Relaxed structures: NbN

In NbN, a fraction x of the Nb atoms was replaced by Ta. Every composition used one cell of 16 atoms with 8 of these sites, and the atoms and the lattice relaxed.

NbN (P63/mmc), relaxed in r2SCAN+D3(BJ)+SOC:
{"group": "P6_3/mmc", "cell": {"a": 2.959, "c": 5.557}, "sites": [["N", "2a", 0, 0, 0], ["Nb", "2c", "1/3", "2/3", 0.25]]}

NbN (P63/mmc), relaxed in HSE12s:
{"group": "P6_3/mmc", "cell": {"a": 2.944, "c": 5.528}, "sites": [["N", "2a", 0, 0, 0], ["Nb", "2d", "1/3", "2/3", 0.75]]}

TaNb7N8 (P-6m2), relaxed in PBEsol:
{"group": "P-6m2", "cell": {"a": 5.915, "c": 5.512}, "sites": [["N", "2g", 0, 0, 0.2495], ["N", "6n", 0.0021, 0.5011, 0.2508], ["Nb", "1e", "2/3", "1/3", 0], ["Nb", "3j", 0.1665, 0.3331, 0], ["Nb", "3k", 0.3323, 0.1661, 0.5], ["Ta", "1d", "1/3", "2/3", 0.5]]}

TaNb7N8 (P-6m2), relaxed in r2SCAN+D3(BJ)+SOC:
{"group": "P-6m2", "cell": {"a": 5.914, "c": 5.563}, "sites": [["N", "2h", "1/3", "2/3", 0.2493], ["N", "6n", 0.3361, 0.1681, 0.2509], ["Nb", "1a", 0, 0, 0], ["Nb", "3j", 0.0001, 0.5001, 0], ["Nb", "3k", 0.1672, 0.3345, 0.5], ["Ta", "1f", "2/3", "1/3", 0.5]]}

TaNb7N8 (P-6m2), relaxed in HSE06:
{"group": "P-6m2", "cell": {"a": 5.899, "c": 5.551}, "sites": [["N", "2g", 0, 0, 0.2492], ["N", "6n", 0.0024, 0.5012, 0.2505], ["Nb", "1e", "2/3", "1/3", 0], ["Nb", "3j", 0.1666, 0.3332, 0], ["Nb", "3k", 0.3321, 0.1661, 0.5], ["Ta", "1d", "1/3", "2/3", 0.5]]}

TaNb7N8 (P-6m2), relaxed in HSE12s:
{"group": "P-6m2", "cell": {"a": 5.886, "c": 5.536}, "sites": [["N", "2h", "1/3", "2/3", 0.2491], ["N", "6n", 0.3356, 0.1678, 0.2505], ["Nb", "1a", 0, 0, 0], ["Nb", "3j", 0.0001, 0.5001, 0], ["Nb", "3k", 0.1673, 0.3346, 0.5], ["Ta", "1f", "2/3", "1/3", 0.5]]}

Ta5Nb3N8 (Amm2), relaxed in PBEsol:
{"group": "Amm2", "cell": {"a": 5.539, "b": 5.9, "c": 10.218}, "sites": [["N", "4c", 0.2494, 0, 0], ["N", "4c", 0.2507, 0, 0.5011], ["N", "8f", 0.2507, 0.2483, 0.7495], ["Nb", "2a", 0, 0, 0.3327], ["Nb", "2a", 0, 0, 0.8328], ["Nb", "2b", 0.5, 0, 0.1667], ["Ta", "2b", 0.5, 0, 0.6674], ["Ta", "4d", 0, 0.2497, 0.084], ["Ta", "4e", 0.5, 0.2492, 0.9162]]}

Ta5Nb3N8 (Amm2), relaxed in r2SCAN+D3(BJ)+SOC:
{"group": "Amm2", "cell": {"a": 5.59, "b": 5.892, "c": 10.207}, "sites": [["N", "4c", 0.2491, 0, 0.0013], ["N", "4c", 0.2509, 0, 0.5], ["N", "8f", 0.2492, 0.2479, 0.2493], ["Nb", "2a", 0, 0, 0.6666], ["Nb", "2b", 0.5, 0, 0.3327], ["Nb", "2b", 0.5, 0, 0.8328], ["Ta", "2a", 0, 0, 0.1673], ["Ta", "4d", 0, 0.2492, 0.4162], ["Ta", "4e", 0.5, 0.2499, 0.584]]}

Ta5Nb3N8 (Amm2), relaxed in HSE06:
{"group": "Amm2", "cell": {"a": 5.582, "b": 5.889, "c": 10.201}, "sites": [["N", "4c", 0.2494, 0, 0.0012], ["N", "4c", 0.251, 0, 0.5], ["N", "8f", 0.2496, 0.2482, 0.2494], ["Nb", "2a", 0, 0, 0.6666], ["Nb", "2b", 0.5, 0, 0.3327], ["Nb", "2b", 0.5, 0, 0.8327], ["Ta", "2a", 0, 0, 0.1674], ["Ta", "4d", 0, 0.2491, 0.4162], ["Ta", "4e", 0.5, 0.2499, 0.584]]}

Ta5Nb3N8 (Amm2), relaxed in HSE12s:
{"group": "Amm2", "cell": {"a": 5.567, "b": 5.878, "c": 10.18}, "sites": [["N", "4c", 0.2494, 0, 0.0011], ["N", "4c", 0.251, 0, 0.5], ["N", "8f", 0.2496, 0.2482, 0.2495], ["Nb", "2a", 0, 0, 0.6666], ["Nb", "2b", 0.5, 0, 0.3326], ["Nb", "2b", 0.5, 0, 0.8327], ["Ta", "2a", 0, 0, 0.1674], ["Ta", "4d", 0, 0.2491, 0.4162], ["Ta", "4e", 0.5, 0.2498, 0.5841]]}

Ta7NbN8 (P-6m2), relaxed in PBEsol:
{"group": "P-6m2", "cell": {"a": 5.891, "c": 5.557}, "sites": [["N", "2i", "2/3", "1/3", 0.2493], ["N", "6n", 0.1656, 0.3312, 0.2507], ["Nb", "1c", "1/3", "2/3", 0], ["Ta", "1b", 0, 0, 0.5], ["Ta", "3j", 0.3322, 0.1661, 0], ["Ta", "3k", 0.0003, 0.5002, 0.5]]}

Ta7NbN8 (P-6m2), relaxed in r2SCAN+D3(BJ)+SOC:
{"group": "P-6m2", "cell": {"a": 5.881, "c": 5.605}, "sites": [["N", "2g", 0, 0, 0.249], ["N", "6n", 0.0027, 0.5013, 0.2508], ["Nb", "1e", "2/3", "1/3", 0], ["Ta", "1d", "1/3", "2/3", 0.5], ["Ta", "3j", 0.1673, 0.3346, 0], ["Ta", "3k", 0.3335, 0.1667, 0.5]]}

Ta7NbN8 (P-6m2), relaxed in HSE06:
{"group": "P-6m2", "cell": {"a": 5.884, "c": 5.598}, "sites": [["N", "2h", "1/3", "2/3", 0.251], ["N", "6n", 0.3357, 0.1678, 0.2495], ["Nb", "1b", 0, 0, 0.5], ["Ta", "1e", "2/3", "1/3", 0], ["Ta", "3j", 0.1666, 0.3332, 0], ["Ta", "3k", 0.5007, 0.0013, 0.5]]}

Ta7NbN8 (P-6m2), relaxed in HSE12s:
{"group": "P-6m2", "cell": {"a": 5.873, "c": 5.583}, "sites": [["N", "2g", 0, 0, 0.251], ["N", "6n", 0.0023, 0.5012, 0.2495], ["Nb", "1f", "2/3", "1/3", 0.5], ["Ta", "1c", "1/3", "2/3", 0], ["Ta", "3j", 0.3335, 0.1668, 0], ["Ta", "3k", 0.1674, 0.3347, 0.5]]}

TaN (P63/mmc), relaxed in r2SCAN+D3(BJ)+SOC:
{"group": "P6_3/mmc", "cell": {"a": 2.938, "c": 5.612}, "sites": [["N", "2a", 0, 0, 0], ["Ta", "2c", "1/3", "2/3", 0.25]]}

TaN (P63/mmc), relaxed in HSE12s:
{"group": "P6_3/mmc", "cell": {"a": 2.935, "c": 5.592}, "sites": [["N", "2a", 0, 0, 0], ["Ta", "2c", "1/3", "2/3", 0.25]]}
